Relaxed structures: Al5Sb3Se3

In Al5Sb3Se3, one Al atom in 20 (next to 3 Sb and 1 Se) was replaced by Si, Ga or Cd. All runs used one cell of 44 atoms, in which the atoms and the lattice relaxed.

Al5Sb3Se3 (Pmm2), relaxed in r2SCAN+SOC (our DFT code):
{"group": "Pmm2", "cell": {"a": 4.164, "b": 12.465, "c": 6.022}, "sites": [["Al", "1a", 0, 0, 0.0008], ["Al", "2g", 0, 0.3488, 0.0465], ["Al", "2h", 0.5, 0.1805, 0.5045], ["Sb", "1c", 0.5, 0, 0.2678], ["Sb", "2g", 0, 0.1816, 0.7703], ["Se", "1b", 0, 0.5, 0.8214], ["Se", "2h", 0.5, 0.3429, 0.2815]]}

Al5Sb3Se3 (Pmm2), relaxed in HISS (our DFT code):
{"group": "Pmm2", "cell": {"a": 4.148, "b": 12.408, "c": 6.008}, "sites": [["Al", "1a", 0, 0, 0.0009], ["Al", "2g", 0, 0.3482, 0.0467], ["Al", "2h", 0.5, 0.18, 0.505], ["Sb", "1c", 0.5, 0, 0.2674], ["Sb", "2g", 0, 0.1815, 0.7701], ["Se", "1b", 0, 0.5, 0.8243], ["Se", "2h", 0.5, 0.3412, 0.2795]]}

Si substituting for Al (next to 3 Sb and 1 Se) in Al5Sb3Se3 (Pmm2), 1 in 20, relaxed in r2SCAN (our DFT code):
44
Lattice="-8.3898 -0.0076 -5.9762 8.3898 -0.0076 -5.9762 0 -12.4432 -0.0159" pbc="T T T"
Al -0.002 -4.376 -11.653
Al -0.037 -8.139 -11.621
Sb -2.115 -12.45 -10.394
Sb 2.097 -12.444 -10.366
Se -2.146 -8.18 -10.3
Se -2.105 -4.298 -10.266
Se 2.097 -4.288 -10.261
Se 2.097 -8.238 -10.215
Al -2.109 -10.199 -8.985
Si 2.097 -10.229 -8.939
Al -2.117 -2.263 -8.947
Al 2.097 -2.276 -8.913
Sb -4.183 -10.177 -7.362
Sb 0.016 -10.165 -7.407
Sb 4.179 -10.165 -7.407
Sb -0.015 -2.269 -7.362
Sb 4.21 -2.269 -7.362
Sb -4.204 -2.282 -7.344
Se 0.004 -6.214 -7.097
Se 4.191 -6.214 -7.097
Se -4.242 -6.261 -7.023
Al -4.182 -12.442 -5.995
Al 0.028 -12.448 -6.007
Al 4.167 -12.448 -6.007
Al 8.377 -12.442 -5.995
Al 0.043 -8.071 -5.702
Al 4.152 -8.071 -5.702
Al -4.193 -4.368 -5.676
Al -0.002 -4.355 -5.698
Al 4.197 -4.355 -5.698
Al -4.158 -8.132 -5.645
Sb -2.08 -12.442 -4.418
Sb 2.097 -12.437 -4.386
Se -2.049 -8.172 -4.324
Se 2.097 -8.155 -4.306
Se -2.089 -4.29 -4.29
Se 2.097 -4.281 -4.307
Al -2.086 -10.191 -3.008
Al 2.097 -10.179 -2.966
Al -2.078 -2.256 -2.971
Al 2.097 -2.263 -2.963
Sb -0.012 -10.169 -1.386
Sb 0.009 -2.274 -1.368
Se 0.047 -6.253 -1.047

Si substituting for Al (next to 3 Sb and 1 Se) in Al5Sb3Se3 (Pmm2), 1 in 20, relaxed in PBEsol (our DFT code):
44
Lattice="-8.3478 -0.0067 -5.9308 8.3478 -0.0067 -5.9308 0 -12.3833 -0.0138" pbc="T T T"
Al -0.036 -8.072 -11.53
Al -0.002 -4.374 -11.548
Sb -2.106 -12.39 -10.315
Sb 2.087 -12.382 -10.277
Se -2.138 -8.078 -10.194
Se -2.096 -4.335 -10.157
Se 2.087 -4.333 -10.151
Se 2.087 -8.144 -10.109
Si 2.087 -10.163 -8.873
Al -2.098 -10.133 -8.928
Al -2.11 -2.268 -8.886
Al 2.087 -2.286 -8.851
Sb -4.159 -10.111 -7.299
Sb 0.015 -10.105 -7.345
Sb 4.158 -10.105 -7.345
Sb -4.185 -2.286 -7.278
Sb -0.018 -2.271 -7.302
Sb 4.192 -2.271 -7.302
Se 0.005 -6.178 -7.099
Se 4.169 -6.178 -7.099
Se -4.226 -6.225 -7.023
Al -4.164 -12.382 -5.959
Al 0.032 -0.006 -5.957
Al 4.142 -0.006 -5.957
Al 0.045 -8.007 -5.662
Al 4.129 -8.007 -5.662
Al -4.138 -8.065 -5.599
Al -4.172 -4.368 -5.618
Al -0.003 -4.353 -5.645
Al 4.177 -4.353 -5.645
Sb -2.067 -12.383 -4.384
Sb 2.087 -12.376 -4.342
Se -2.036 -8.071 -4.263
Se 2.087 -8.053 -4.244
Se -2.078 -4.328 -4.226
Se 2.087 -4.318 -4.247
Al -2.076 -10.126 -2.997
Al -2.064 -2.261 -2.955
Al 2.087 -10.11 -2.948
Al 2.087 -2.272 -2.946
Sb -0.014 -10.104 -1.368
Sb 0.011 -2.279 -1.347
Se 0.052 -6.218 -1.093
Al -0.01 -12.375 -0.028

Si substituting for Al (next to 3 Sb and 1 Se) in Al5Sb3Se3 (Pmm2), 1 in 20, relaxed in HSE06 (our DFT code):
44
Lattice="-8.366 -0.0117 -6.0042 8.366 -0.0117 -6.0042 0 -12.4461 -0.0244" pbc="T T T"
Al -0.022 -8.161 -11.694
Al 0.001 -4.37 -11.714
Sb -2.106 -12.46 -10.453
Se -2.112 -8.209 -10.355
Sb 2.092 -0.019 -10.417
Se 2.092 -8.25 -10.279
Se -2.094 -4.283 -10.324
Se 2.092 -4.282 -10.315
Al -2.091 -10.221 -9.028
Si 2.092 -10.247 -8.999
Al -2.105 -2.259 -8.991
Al 2.092 -2.268 -8.966
Sb -4.171 -10.19 -7.411
Sb 0.023 -10.175 -7.44
Sb 4.16 -10.175 -7.44
Sb -4.187 -2.282 -7.385
Sb -0.011 -2.265 -7.398
Sb 4.194 -2.265 -7.398
Se 0.001 -6.221 -7.097
Se 4.182 -6.221 -7.097
Se -4.227 -6.26 -7.042
Al -4.171 -12.452 -6.037
Al 0.027 -12.451 -6.043
Al 4.156 -12.451 -6.043
Al -4.161 -8.149 -5.69
Al 0.032 -8.097 -5.728
Al 4.151 -8.097 -5.728
Al -4.184 -4.359 -5.71
Al -0.003 -4.344 -5.726
Al 4.186 -4.344 -5.726
Sb 2.092 -12.45 -4.419
Sb -2.077 -12.448 -4.449
Se -2.071 -8.197 -4.351
Se 2.092 -8.188 -4.338
Se -2.089 -4.272 -4.32
Se 2.092 -4.264 -4.332
Al -2.092 -10.209 -3.023
Al 2.092 -10.205 -2.993
Al 2.092 -2.256 -2.976
Al -2.078 -2.247 -2.987
Sb -0.012 -10.178 -1.407
Sb 0.004 -2.27 -1.381
Se 0.044 -6.248 -1.038
Al -0.012 -12.44 -0.033

Si substituting for Al (next to 3 Sb and 1 Se) in Al5Sb3Se3 (Pmm2), 1 in 20, relaxed in LDA (CP2K):
44
Lattice="-8.2723 -0.0049 -5.8578 8.2723 -0.0049 -5.8578 0 -12.2658 -0.0101" pbc="T T T"
Al -0.033 -7.977 -11.402
Al -0.003 -4.337 -11.417
Sb -2.088 -12.269 -10.177
Sb 2.068 -12.27 -10.139
Se -2.115 -7.978 -10.055
Se 2.068 -8.024 -9.974
Se -2.076 -4.31 -10.02
Se 2.068 -4.321 -10.018
Si 2.068 -10.051 -8.762
Al -2.079 -10.027 -8.808
Al -2.09 -2.249 -8.77
Al 2.068 -2.278 -8.74
Sb -4.124 -10.017 -7.201
Sb 0.014 -10.012 -7.243
Sb 4.122 -10.012 -7.243
Sb -4.147 -2.257 -7.184
Sb -0.016 -2.25 -7.208
Sb 4.152 -2.25 -7.208
Se -4.18 -6.16 -6.978
Se 0.006 -6.12 -7.04
Se 4.13 -6.12 -7.04
Al -4.127 -12.262 -5.869
Al 8.263 -12.262 -5.869
Al 0.031 -0.007 -5.877
Al 4.105 -0.007 -5.877
Al 0.043 -7.922 -5.598
Al 4.093 -7.922 -5.598
Al -4.133 -4.332 -5.559
Al -0.003 -4.319 -5.581
Al 4.139 -4.319 -5.581
Al -4.103 -7.972 -5.544
Sb -2.048 -12.264 -4.319
Sb 2.068 -12.258 -4.282
Se -2.022 -7.973 -4.197
Se 2.068 -7.956 -4.176
Se -2.06 -4.305 -4.162
Se 2.068 -4.295 -4.181
Al -2.058 -10.022 -2.95
Al 2.068 -10.009 -2.905
Al 2.068 -2.253 -2.903
Al -2.046 -2.244 -2.912
Sb -0.012 -10.013 -1.343
Sb 0.011 -2.252 -1.326
Se 0.044 -6.155 -1.12

Ga substituting for Al (next to 3 Sb and 1 Se) in Al5Sb3Se3 (Pmm2), 1 in 20, relaxed in r2SCAN (our DFT code):
44
Lattice="-8.3252 -0.0004 -6.0212 8.3252 -0.0004 -6.0212 0 -12.4671 -0.0009" pbc="T T T"
Al 0.022 -8.119 -11.755
Al 0.001 -4.349 -11.762
Sb -2.082 -12.466 -10.43
Se -2.081 -8.193 -10.359
Sb 2.081 -0.003 -10.438
Se 2.081 -8.197 -10.33
Se -2.082 -4.276 -10.347
Se 2.081 -4.275 -10.345
Ga 2.081 -10.266 -8.973
Al -2.086 -10.211 -9.014
Al -2.083 -2.252 -9.005
Al 2.081 -2.251 -9.003
Sb -4.163 -10.197 -7.405
Sb -0.008 -10.204 -7.409
Sb 4.17 -10.204 -7.409
Sb -4.163 -2.263 -7.402
Sb -0.001 -2.265 -7.404
Sb 4.164 -2.265 -7.404
Se -4.166 -6.234 -7.094
Se 0.002 -6.23 -7.101
Se 4.16 -6.23 -7.101
Al -4.158 -12.461 -6.021
Al 8.321 -12.461 -6.021
Al 0 -0.001 -6.018
Al 4.163 -0.001 -6.018
Al -4.184 -8.118 -5.734
Al 0.003 -8.115 -5.747
Al 4.159 -8.115 -5.747
Al -4.164 -4.349 -5.741
Al 0 -4.348 -5.741
Al 4.162 -4.348 -5.741
Sb -2.08 -12.466 -4.409
Sb 2.081 0 -4.411
Se -2.082 -8.192 -4.337
Se 2.081 -8.192 -4.33
Se -2.081 -4.276 -4.326
Se 2.081 -4.276 -4.325
Al -2.077 -10.211 -2.993
Al 2.081 -10.217 -2.986
Al -2.08 -2.251 -2.984
Al 2.081 -2.25 -2.984
Sb 0 -10.196 -1.384
Sb 0.001 -2.263 -1.381
Se 0.003 -6.234 -1.073

Ga substituting for Al (next to 3 Sb and 1 Se) in Al5Sb3Se3 (Pmm2), 1 in 20, relaxed in PBEsol (our DFT code):
44
Lattice="-8.2848 -0.0007 -5.9867 8.2848 -0.0007 -5.9867 0 -12.4128 -0.0014" pbc="T T T"
Al 0.022 -8.07 -11.683
Al 0.001 -4.344 -11.688
Sb -2.072 0 -10.369
Sb 2.071 0 -10.379
Se -2.07 -8.108 -10.276
Se -2.072 -4.307 -10.262
Se 2.071 -4.306 -10.26
Se 2.071 -8.118 -10.244
Al -2.076 -10.155 -8.972
Al -2.073 -2.255 -8.961
Al 2.071 -2.251 -8.96
Ga 2.071 -10.208 -8.929
Sb -0.008 -10.151 -7.365
Sb 4.151 -10.151 -7.365
Sb -4.142 -10.142 -7.36
Sb -4.143 -2.264 -7.356
Sb -0.001 -2.265 -7.359
Sb 4.143 -2.265 -7.359
Se -4.146 -6.207 -7.093
Se 0.002 -6.203 -7.102
Se 4.14 -6.203 -7.102
Al -4.138 -12.407 -5.998
Al -0.001 -0.001 -5.994
Al 4.143 -0.001 -5.994
Al -4.164 -8.069 -5.696
Al 0.003 -8.068 -5.712
Al 4.139 -8.068 -5.712
Al -4.144 -4.343 -5.702
Al 0.001 -4.343 -5.703
Al 4.142 -4.343 -5.703
Sb -2.07 0.001 -4.382
Sb 2.071 -0.001 -4.386
Se -2.072 -8.108 -4.289
Se 2.071 -8.108 -4.282
Se -2.07 -4.307 -4.275
Se 2.071 -4.307 -4.275
Al -2.066 -10.154 -2.985
Al 2.071 -10.161 -2.978
Al -2.07 -2.254 -2.974
Al 2.071 -2.253 -2.975
Sb 0 -10.141 -1.374
Sb 0.001 -2.263 -1.369
Se 0.004 -6.206 -1.106
Al -0.005 -12.406 -0.011

Ga substituting for Al (next to 3 Sb and 1 Se) in Al5Sb3Se3 (Pmm2), 1 in 20, relaxed in HISS (our DFT code):
44
Lattice="-8.292 -0.0004 -6.0079 8.292 -0.0004 -6.0079 0 -12.4075 -0.0009" pbc="T T T"
Al 0.019 -8.087 -11.728
Al 0.001 -4.322 -11.734
Sb -2.074 0 -10.408
Sb 2.073 0 -10.415
Se -2.073 -8.176 -10.348
Se 2.073 -8.182 -10.32
Se -2.074 -4.234 -10.336
Se 2.073 -4.232 -10.335
Al -2.077 -10.17 -8.99
Ga 2.073 -10.219 -8.953
Al -2.074 -2.234 -8.981
Al 2.073 -2.232 -8.98
Sb -4.146 -10.151 -7.39
Sb -0.005 -10.158 -7.396
Sb 4.151 -10.158 -7.396
Sb -4.147 -2.251 -7.387
Sb -0.001 -2.252 -7.389
Sb 4.147 -2.252 -7.389
Se -4.148 -6.205 -7.06
Se 0.002 -6.2 -7.069
Se 4.144 -6.2 -7.069
Al -4.142 -12.402 -6.005
Al 8.288 -12.402 -6.005
Al 0 -0.001 -6.003
Al 4.146 -0.001 -6.003
Al -4.165 -8.087 -5.72
Al 0.003 -8.085 -5.735
Al 4.143 -8.085 -5.735
Al -4.147 -4.321 -5.726
Al 0 -4.321 -5.727
Al 4.146 -4.321 -5.727
Sb -2.072 0.001 -4.401
Sb 2.073 0 -4.402
Se -2.073 -8.176 -4.34
Se 2.073 -8.175 -4.334
Se -2.072 -4.234 -4.328
Se 2.073 -4.234 -4.328
Al -2.069 -10.169 -2.982
Al 2.073 -10.174 -2.976
Al -2.072 -2.234 -2.973
Al 2.073 -2.234 -2.973
Sb 0 -10.15 -1.382
Sb 0.001 -2.25 -1.379
Se 0.002 -6.204 -1.052

Ga substituting for Al (next to 3 Sb and 1 Se) in Al5Sb3Se3 (Pmm2), 1 in 20, relaxed in HSE06 (our DFT code):
44
Lattice="-8.3203 0 -6.0353 8.3203 0 -6.0353 0 -12.4603 0" pbc="T T T"
Al 0.02 -8.121 -11.781
Al 0.001 -4.337 -11.787
Sb -2.08 0.001 -10.459
Sb 2.08 -0.003 -10.469
Se -2.078 -8.202 -10.385
Se 2.08 -8.203 -10.361
Se -2.08 -4.258 -10.376
Se 2.08 -4.257 -10.375
Ga 2.08 -10.263 -8.996
Al -2.085 -10.214 -9.034
Al -2.081 -2.241 -9.026
Al 2.08 -2.24 -9.026
Sb -4.161 -10.193 -7.425
Sb -0.01 -10.201 -7.426
Sb 4.17 -10.201 -7.426
Sb -4.161 -2.259 -7.423
Sb -0.001 -2.261 -7.425
Sb 4.161 -2.261 -7.425
Se -4.162 -6.23 -7.094
Se 0.002 -6.227 -7.099
Se 4.158 -6.227 -7.099
Al -4.156 -12.455 -6.037
Al 8.316 -12.455 -6.037
Al -0.001 -0.002 -6.034
Al 4.161 -0.002 -6.034
Al 0.002 -8.12 -5.756
Al 4.158 -8.12 -5.756
Al -4.161 -4.337 -5.752
Al 0.001 -4.337 -5.752
Al 4.16 -4.337 -5.752
Al -4.18 -8.121 -5.746
Sb -2.08 0.001 -4.423
Sb 2.08 0 -4.427
Se -2.082 -8.202 -4.349
Se 2.08 -8.203 -4.344
Se -2.08 -4.258 -4.341
Se 2.08 -4.259 -4.339
Al -2.076 -10.214 -2.999
Al 2.08 -10.221 -2.993
Al -2.079 -2.241 -2.991
Al 2.08 -2.24 -2.991
Sb 0 -10.193 -1.39
Sb 0 -2.259 -1.388
Se 0.002 -6.23 -1.059

Ga substituting for Al (next to 3 Sb and 1 Se) in Al5Sb3Se3 (Pmm2), 1 in 20, relaxed in LDA (CP2K):
44
Lattice="-8.2137 -0.0003 -5.9108 8.2137 -0.0003 -5.9108 0 -12.2917 -0.0006" pbc="T T T"
Al 0.001 -4.311 -11.55
Al 0.02 -7.981 -11.544
Sb -2.054 -12.291 -10.233
Sb 2.053 -0.001 -10.243
Se -2.052 -8.006 -10.131
Se 2.053 -8.009 -10.105
Se -2.054 -4.288 -10.12
Se 2.053 -4.286 -10.119
Al -2.057 -10.049 -8.85
Ga 2.053 -10.096 -8.814
Al -2.055 -2.239 -8.842
Al 2.053 -2.236 -8.841
Sb -0.009 -10.053 -7.266
Sb 4.115 -10.053 -7.266
Sb -4.107 -10.045 -7.263
Sb -4.108 -2.239 -7.26
Sb -0.001 -2.242 -7.262
Sb 4.108 -2.242 -7.262
Se -4.108 -6.146 -7.04
Se 0.003 -6.143 -7.047
Se 4.104 -6.143 -7.047
Al -4.103 -12.286 -5.912
Al 8.209 -12.286 -5.912
Al -0.001 -0.001 -5.911
Al 4.107 -0.001 -5.911
Al -4.127 -7.981 -5.633
Al 0.003 -7.979 -5.646
Al 4.104 -7.979 -5.646
Al -4.107 -4.31 -5.639
Al 0.001 -4.311 -5.64
Al 4.106 -4.311 -5.64
Sb -2.053 -12.291 -4.322
Sb 2.053 -0.001 -4.326
Se -2.055 -8.006 -4.221
Se 2.053 -8.006 -4.213
Se -2.053 -4.287 -4.209
Se 2.053 -4.287 -4.208
Al 2.053 -10.056 -2.934
Al -2.05 -10.049 -2.939
Al -2.052 -2.239 -2.931
Al 2.053 -2.238 -2.931
Sb 0 -10.045 -1.352
Sb 0.001 -2.239 -1.349
Se 0.001 -6.146 -1.129

Cd substituting for Al (next to 3 Sb and 1 Se) in Al5Sb3Se3 (Pmm2), 1 in 20, relaxed in r2SCAN (our DFT code):
44
Lattice="-8.2249 0.0122 -6.1042 8.2249 0.0122 -6.1042 0 -12.5017 0.0251" pbc="T T T"
Al 0.003 -4.34 -11.968
Al 0.049 -8.062 -11.931
Sb 2.056 -0.061 -10.634
Se 2.056 -7.994 -10.547
Se -2.04 -4.253 -10.514
Se 2.056 -4.297 -10.525
Sb -2.023 0.015 -10.545
Se -1.991 -8.168 -10.423
Cd 2.056 -10.227 -9.159
Al 2.056 -2.265 -9.185
Al -2.016 -10.211 -9.11
Al -2.031 -2.249 -9.145
Sb -4.104 -10.213 -7.462
Sb -4.096 -2.268 -7.532
Sb 0.019 -2.272 -7.504
Sb 4.093 -2.272 -7.504
Sb -0.051 -10.22 -7.348
Sb 4.164 -10.22 -7.348
Se -4.027 -6.224 -7.238
Se 0.018 -6.275 -7.123
Se 4.095 -6.275 -7.123
Al -4.111 -0.013 -6.144
Al -0.023 -0.014 -6.089
Al 4.135 -0.014 -6.089
Al -4.116 -4.352 -5.864
Al -4.161 -8.074 -5.827
Al 0.001 -4.351 -5.821
Al 4.112 -4.351 -5.821
Al -0.04 -8.129 -5.716
Al 4.152 -8.129 -5.716
Sb 2.056 -0.004 -4.459
Se -2.073 -4.266 -4.41
Se 2.056 -4.271 -4.384
Sb -2.089 0.003 -4.441
Se -2.122 -8.18 -4.319
Se 2.056 -8.211 -4.314
Al 2.056 -10.251 -3.013
Al -2.097 -10.224 -3.005
Al -2.081 -2.261 -3.041
Al 2.056 -2.251 -3.037
Sb -0.008 -10.225 -1.358
Sb -0.017 -2.28 -1.428
Se -0.086 -6.236 -1.134
Al -0.002 -0.025 -0.04

Cd substituting for Al (next to 3 Sb and 1 Se) in Al5Sb3Se3 (Pmm2), 1 in 20, relaxed in PBEsol (our DFT code):
44
Lattice="-8.1709 0.0148 -6.0689 8.1709 0.0148 -6.0689 0 -12.4464 0.0304" pbc="T T T"
Al 0.045 -8.009 -11.851
Al 0.003 -4.33 -11.896
Sb 2.043 -0.036 -10.562
Sb -2.01 0.022 -10.482
Se 2.043 -7.899 -10.446
Se -2.027 -4.28 -10.428
Se 2.043 -4.318 -10.438
Se -1.977 -8.078 -10.329
Al -1.999 -10.149 -9.056
Cd 2.043 -10.143 -9.118
Al 2.043 -2.254 -9.146
Al -2.017 -2.246 -9.102
Sb -4.068 -2.265 -7.484
Sb 0.022 -2.272 -7.457
Sb 4.064 -2.272 -7.457
Sb -4.075 -10.154 -7.408
Sb -0.036 -10.164 -7.305
Sb 4.122 -10.164 -7.305
Se -3.991 -6.198 -7.233
Se 0.02 -6.254 -7.121
Se 4.065 -6.254 -7.121
Al -4.085 -0.008 -6.119
Al -0.025 -0.012 -6.068
Al 4.11 -0.012 -6.068
Al -4.131 -8.023 -5.782
Al -4.088 -4.345 -5.827
Al 0.003 -4.347 -5.785
Al 4.083 -4.347 -5.785
Al -0.04 -8.084 -5.673
Al 4.125 -8.084 -5.673
Se -2.058 -4.295 -4.359
Sb -2.076 0.007 -4.413
Sb 2.043 -0.001 -4.435
Se -2.108 -8.092 -4.26
Se 2.043 -8.124 -4.255
Se 2.043 -4.302 -4.331
Al -2.086 -10.164 -2.987
Al 2.043 -10.194 -2.996
Al -2.069 -2.261 -3.033
Al 2.043 -2.251 -3.029
Sb -0.017 -2.279 -1.415
Sb -0.01 -10.169 -1.339
Se -0.094 -6.213 -1.164
Al 0 -0.023 -0.05

Cd substituting for Al (next to 3 Sb and 1 Se) in Al5Sb3Se3 (Pmm2), 1 in 20, relaxed in r2SCAN+SOC (our DFT code):
44
Lattice="-8.229 0.012 -6.1004 8.229 0.012 -6.1004 0 -12.5013 0.0247" pbc="T T T"
Al 0.003 -4.341 -11.961
Al 0.049 -8.063 -11.924
Sb 2.057 -0.061 -10.627
Se 2.057 -7.995 -10.541
Se -2.041 -4.253 -10.507
Se 2.057 -4.297 -10.519
Sb -2.025 0.015 -10.539
Se -1.992 -8.169 -10.417
Cd 2.057 -10.228 -9.152
Al 2.057 -2.265 -9.178
Al -2.018 -10.212 -9.103
Al -2.033 -2.249 -9.139
Sb -4.107 -10.213 -7.459
Sb -4.098 -2.267 -7.527
Sb 0.019 -2.272 -7.499
Sb 4.096 -2.272 -7.499
Sb -0.051 -10.22 -7.346
Sb 4.166 -10.22 -7.346
Se -4.027 -6.224 -7.235
Se 0.018 -6.275 -7.121
Se 4.097 -6.275 -7.121
Al -4.113 -0.012 -6.139
Al -0.022 -0.013 -6.085
Al 4.137 -0.013 -6.085
Al -4.118 -4.353 -5.861
Al -4.163 -8.075 -5.824
Al 0.001 -4.352 -5.817
Al 4.114 -4.352 -5.817
Al -0.04 -8.129 -5.714
Al 4.154 -8.129 -5.714
Sb 2.057 -0.004 -4.457
Se -2.074 -4.265 -4.407
Se 2.057 -4.27 -4.381
Sb -2.089 0.003 -4.439
Se -2.122 -8.181 -4.317
Se 2.057 -8.211 -4.313
Al 2.057 -10.251 -3.011
Al -2.097 -10.224 -3.002
Al -2.082 -2.261 -3.038
Al 2.057 -2.251 -3.034
Sb -0.007 -10.225 -1.358
Sb -0.017 -2.279 -1.426
Se -0.088 -6.236 -1.134
Al -0.002 -0.024 -0.038

Cd substituting for Al (next to 3 Sb and 1 Se) in Al5Sb3Se3 (Pmm2), 1 in 20, relaxed in HSE06 (our DFT code):
44
Lattice="-8.2195 0.013 -6.1145 8.2195 0.013 -6.1145 0 -12.4969 0.0269" pbc="T T T"
Al 0.047 -8.06 -11.954
Al 0.003 -4.332 -11.987
Se 2.055 -7.995 -10.573
Sb 2.055 -0.053 -10.65
Sb -2.019 0.017 -10.565
Se 2.055 -4.283 -10.546
Se -2.038 -4.236 -10.535
Se -1.987 -8.177 -10.443
Cd 2.055 -10.215 -9.174
Al 2.055 -2.257 -9.199
Al -2.03 -2.241 -9.157
Al -2.011 -10.214 -9.124
Sb -4.1 -10.211 -7.477
Sb -4.094 -2.266 -7.547
Sb 0.019 -2.273 -7.519
Sb 4.09 -2.273 -7.519
Sb -0.051 -10.219 -7.354
Sb 4.161 -10.219 -7.354
Se -4.023 -6.218 -7.24
Se 0.015 -6.273 -7.117
Se 4.095 -6.273 -7.117
Al -4.109 -0.012 -6.163
Al -0.023 -0.017 -6.106
Al 4.133 -0.017 -6.106
Al -4.113 -4.345 -5.872
Al -4.157 -8.073 -5.84
Al 0.001 -4.346 -5.827
Al 4.109 -4.346 -5.827
Al -0.041 -8.129 -5.719
Al 4.151 -8.129 -5.719
Sb -2.091 0.004 -4.45
Sb 2.055 -0.004 -4.469
Se 2.055 -4.255 -4.394
Se -2.072 -4.249 -4.421
Se -2.123 -8.19 -4.328
Se 2.055 -8.219 -4.321
Al 2.055 -10.255 -3.017
Al -2.099 -10.227 -3.01
Al -2.08 -2.254 -3.042
Al 2.055 -2.244 -3.04
Sb -0.01 -10.224 -1.362
Sb -0.016 -2.279 -1.433
Se -0.087 -6.231 -1.125
Al -0.001 -0.025 -0.049

Cd substituting for Al (next to 3 Sb and 1 Se) in Al5Sb3Se3 (Pmm2), 1 in 20, relaxed in LDA (CP2K):
44
Lattice="-8.1099 0.0157 -5.9892 8.1099 0.0157 -5.9892 0 -12.3269 0.0321" pbc="T T T"
Al 0.044 -7.926 -11.699
Al 0.001 -4.293 -11.748
Sb 2.027 -0.037 -10.422
Se 2.027 -7.795 -10.298
Se -2.013 -4.259 -10.281
Se 2.027 -4.292 -10.293
Sb -1.996 0.023 -10.342
Se -1.963 -7.978 -10.179
Cd 2.027 -10.038 -8.996
Al -2.003 -2.228 -8.977
Al 2.027 -2.235 -9.018
Al -1.985 -10.045 -8.928
Sb -4.038 -2.239 -7.383
Sb 0.02 -2.246 -7.358
Sb 4.035 -2.246 -7.358
Sb -4.047 -10.057 -7.307
Sb -0.039 -10.066 -7.203
Sb 4.094 -10.066 -7.203
Se -3.954 -6.141 -7.167
Se 0.024 -6.195 -7.061
Se 4.031 -6.195 -7.061
Al -4.054 -0.006 -6.03
Al -0.023 -0.009 -5.981
Al 4.078 -0.009 -5.981
Al -4.056 -4.309 -5.759
Al -4.099 -7.942 -5.71
Al 0.003 -4.311 -5.718
Al 4.052 -4.311 -5.718
Al -0.039 -7.999 -5.603
Al 4.094 -7.999 -5.603
Sb -2.059 0.007 -4.352
Sb 2.027 -0.001 -4.373
Se -2.042 -4.274 -4.292
Se 2.027 -4.281 -4.264
Se -2.092 -7.994 -4.19
Se 2.027 -8.024 -4.185
Al -2.052 -2.244 -2.988
Al 2.027 -2.234 -2.984
Al -2.07 -10.061 -2.939
Al 2.027 -10.089 -2.948
Sb -0.017 -2.254 -1.394
Sb -0.008 -10.073 -1.318
Se -0.101 -6.156 -1.178
Al -0.001 -0.021 -0.041
